Relaxed structures: LuAlO3

In LuAlO3, every Lu atom was replaced by Y or In. Each began in the structure of LuAlO3, and the atoms and the lattice relaxed within its symmetry.

InAlO3 (P63/mmc), held on the lattice of LuAlO3, relaxed in PBEsol (VASP):
{"group": "P6_3/mmc", "cell": {"a": 3.369, "c": 11.495}, "sites": [["Al", "2c", "1/3", "2/3", 0.25], ["In", "2a", 0, 0, 0], ["O", "2b", 0, 0, 0.25], ["O", "4f", "1/3", "2/3", 0.089]]}

InAlO3 (P63/mmc), held on the lattice of LuAlO3, relaxed in PBE (SIESTA):
{"group": "P6_3/mmc", "cell": {"a": 3.416, "c": 11.568}, "sites": [["Al", "2c", "1/3", "2/3", 0.25], ["In", "2a", 0, 0, 0], ["O", "2b", 0, 0, 0.25], ["O", "4f", "1/3", "2/3", 0.089]]}
